Relaxed structures: Sc3RhGaAl2SnGe

In Sc3RhGaAl2SnGe, every Rh atom was replaced by Co, Ir or Pt. Each began in the structure of Sc3RhGaAl2SnGe, and the atoms and the lattice relaxed within its symmetry.

Sc3RhGaAl2SnGe (Ima2), relaxed in HSE06:
{"group": "Ima2", "cell": {"a": 8.231, "b": 11.749, "c": 6.801}, "sites": [["Al", "4b", 0.25, 0.118, 0.7056], ["Al", "4b", 0.25, 0.6106, 0.1996], ["Ga", "4b", 0.25, 0.0051, 0.3524], ["Ge", "4b", 0.25, 0.1675, 0.0851], ["Rh", "4a", 0, 0, 0.5912], ["Sc", "4a", 0, 0, 0.9932], ["Sc", "8c", 0.0119, 0.2029, 0.3835], ["Sn", "4b", 0.25, 0.669, 0.5876]]}

Sc3CoGaAl2SnGe (Ima2), relaxed in PBEsol:
{"group": "Ima2", "cell": {"a": 7.97, "b": 11.669, "c": 6.75}, "sites": [["Al", "4b", 0.25, 0.1089, 0.1971], ["Al", "4b", 0.25, 0.6172, 0.7055], ["Co", "4a", 0, 0, 0.0895], ["Ga", "4b", 0.25, 0.5035, 0.359], ["Ge", "4b", 0.25, 0.6668, 0.0851], ["Sc", "4a", 0, 0, 0.4795], ["Sc", "8c", 0.0111, 0.6952, 0.3896], ["Sn", "4b", 0.25, 0.1691, 0.5869]]}

Sc3CoGaAl2SnGe (Ima2), relaxed in HSE06:
{"group": "Ima2", "cell": {"a": 8.032, "b": 11.715, "c": 6.797}, "sites": [["Al", "4b", 0.25, 0.1088, 0.1973], ["Al", "4b", 0.25, 0.6169, 0.7056], ["Co", "4a", 0, 0, 0.0903], ["Ga", "4b", 0.25, 0.5031, 0.3589], ["Ge", "4b", 0.25, 0.6671, 0.0853], ["Sc", "4a", 0, 0, 0.4753], ["Sc", "8c", 0.0106, 0.694, 0.3912], ["Sn", "4b", 0.25, 0.1691, 0.5866]]}

Sc3IrGaAl2SnGe (Ima2), relaxed in PBEsol:
{"group": "Ima2", "cell": {"a": 8.175, "b": 11.73, "c": 6.779}, "sites": [["Al", "4b", 0.25, 0.1182, 0.7062], ["Al", "4b", 0.25, 0.6112, 0.1999], ["Ga", "4b", 0.25, 0.0055, 0.3505], ["Ge", "4b", 0.25, 0.1675, 0.0848], ["Ir", "4a", 0, 0, 0.5913], ["Sc", "4a", 0, 0, 0.9934], ["Sc", "8c", 0.0119, 0.2022, 0.3839], ["Sn", "4b", 0.25, 0.669, 0.5878]]}

Sc3IrGaAl2SnGe (Ima2), relaxed in HSE06:
{"group": "Ima2", "cell": {"a": 8.235, "b": 11.784, "c": 6.817}, "sites": [["Al", "4b", 0.25, 0.1108, 0.1993], ["Al", "4b", 0.25, 0.6173, 0.7055], ["Ga", "4b", 0.25, 0.5047, 0.352], ["Ge", "4b", 0.25, 0.6678, 0.0851], ["Ir", "4a", 0, 0, 0.0918], ["Sc", "4a", 0, 0, 0.4914], ["Sc", "8c", 0.0116, 0.7018, 0.3846], ["Sn", "4b", 0.25, 0.1689, 0.5873]]}

Sc3PtGaAl2SnGe (Ima2), relaxed in PBEsol:
{"group": "Ima2", "cell": {"a": 8.164, "b": 11.761, "c": 6.802}, "sites": [["Al", "4b", 0.25, 0.1202, 0.7057], ["Al", "4b", 0.25, 0.6116, 0.2049], ["Ga", "4b", 0.25, 0.0075, 0.3481], ["Ge", "4b", 0.25, 0.167, 0.0807], ["Pt", "4a", 0, 0, 0.5919], ["Sc", "4a", 0, 0, 0.9996], ["Sc", "8c", 0.0159, 0.2035, 0.3809], ["Sn", "4b", 0.25, 0.6705, 0.5889]]}

Sc3PtGaAl2SnGe (Ima2), relaxed in HSE06:
{"group": "Ima2", "cell": {"a": 8.232, "b": 11.812, "c": 6.841}, "sites": [["Al", "4b", 0.25, 0.1196, 0.7044], ["Al", "4b", 0.25, 0.6112, 0.2051], ["Ga", "4b", 0.25, 0.0075, 0.3501], ["Ge", "4b", 0.25, 0.1671, 0.0806], ["Pt", "4a", 0, 0, 0.5925], ["Sc", "4a", 0, 0, 0.9983], ["Sc", "8c", 0.017, 0.2033, 0.3811], ["Sn", "4b", 0.25, 0.6708, 0.5885]]}
